Crystal record: ScAgSi (P-62m)

ScAgSi was built from LuAgSi (P-62m) by replacing Lu by Sc.

How was it computed?
We optimised the atoms and lattice with plane-wave r2SCAN in VASP, keeping the symmetry. For comparison we relaxed it with PBEsol (VASP) and the machine-learned potential MACE-MPA-0.

Computing times, on virtual CPUs of a shared Intel Xeon server
Method | k-points | One run
r2SCAN (VASP) | 5×5×8 | 4.2 min on 1 CPU
PBEsol (VASP) | 5×5×8 | 51 s on 2 CPUs
SCAN (VASP) | 5×5×8 | 5.7 min on 1 CPU
MACE-MPA-0 | n/a | under 1 s on 1 CPU
One run is the wall time to compute the 9-atom cell from scratch, at fixed geometry with those k-points, plus any analysis of its bands, orbitals and charges, which differs between methods.

The density of states is a broadened average over interpolated bands, and can be 20% or more from the value at the Fermi level itself.

What does the calculation predict?
Method | Formation energy (eV/atom) | Volume per atom (Å³) | Bulk modulus (GPa) | Density of states at E_F (states/eV per atom)
r2SCAN | −0.576 | 17.67 | n/a | 0.17
PBEsol | −0.624 | 17.15 | n/a | 0.21
MACE-MPA-0 | −0.534 | 17.95 | 99 | n/a

It has no band gap in r2SCAN, and the states at the Fermi level are mainly Sc d.

What is known of its stability?
At 0 K, MACE-MPA-0 finds no imaginary vibration in a supercell of 72 atoms.

Where are the atoms?
The crystal is hexagonal (P-62m). Its primitive cell in POSCAR format:
ScAgSi
1.0
5.8556 3.3807 0
-5.8556 3.3807 0
0 0 4.0165
Si Ag Sc
3 3 3
Direct
0.6667 0.3333 0
0.3333 0.6667 0
0 0 0.5
0.747 0.747 0
0.253 0 0
0 0.253 0
0.4195 0.4195 0.5
0.5805 0 0.5
0 0.5805 0.5